Relaxed structures: In2GaAlO6

The amount of P in In2GaAlO6 was varied, by putting it in place of one O atom (next to 3 Ga) in cells of 40 and 10 atoms. In each cell the atoms and the lattice relaxed.

P substituting for O (next to 3 Ga) in In2GaAlO6 (P-6m2), 4.17% P, spin-polarized, relaxed in PBEsol (VASP):
{"group": "P3m1", "cell": {"a": 6.614, "c": 12.443}, "sites": [["Al", "1a", 0, 0, 0.5003], ["Al", "3d", 0.5023, 0.0045, 0.4993], ["Ga", "1c", "2/3", "1/3", 0.0029], ["Ga", "3d", 0.1594, 0.3188, 0.9746], ["In", "1b", "1/3", "2/3", 0.2776], ["In", "1b", "1/3", "2/3", 0.7327], ["In", "3d", 0.3322, 0.1661, 0.2577], ["In", "3d", 0.3369, 0.1685, 0.735], ["O", "1a", 0, 0, 0.3522], ["O", "1a", 0, 0, 0.6536], ["O", "1b", "1/3", "2/3", 0.498], ["O", "1c", "2/3", "1/3", 0.1611], ["O", "1c", "2/3", "1/3", 0.8304], ["O", "3d", 0.0016, 0.5008, 0.6516], ["O", "3d", 0.1666, 0.3332, 0.8214], ["O", "3d", 0.169, 0.3381, 0.1832], ["O", "3d", 0.3265, 0.1633, 0.9939], ["O", "3d", 0.3334, 0.1667, 0.506], ["O", "3d", 0.507, 0.014, 0.3511], ["P", "1b", "1/3", "2/3", 0.0475]]}

P substituting for O (next to 3 Ga) in In2GaAlO6 (P-6m2), 16.7% P, relaxed in PBEsol (VASP):
10
Lattice="1.7476 -3.0158 -0.257 1.7476 3.0158 0.257 0 0.9642 12.445" pbc="T T T"
Ga 1.725 -0.228 0.407
O 1.725 -0.395 2.311
In 1.725 -2.492 3.168
O 1.725 1.445 4.493
Al 1.725 1.291 6.306
O 1.725 3.297 6.533
O 1.725 1.134 8.153
In 1.725 3.07 9.196
O 1.725 -1.052 10.025
P 1.725 -1.194 11.738
